Relaxed structures: Cd3ZnS2Se2

In Cd3ZnS2Se2, every Zn atom was replaced by Mg, Mn or Hg. Each began in the structure of Cd3ZnS2Se2, and the atoms and the lattice relaxed within its symmetry.

Cd3ZnS2Se2 (R-3m), unstable to distortion according to a learned potential, relaxed in PBEsol (VASP):
{"group": "R-3m", "cell": {"a": 3.832, "c": 37.866}, "sites": [["Cd", "3a", 0, 0, 0], ["Cd", "6c", 0, 0, 0.2511], ["S", "6c", 0, 0, 0.3746], ["Se", "6c", 0, 0, 0.128], ["Zn", "3b", 0, 0, 0.5]]}
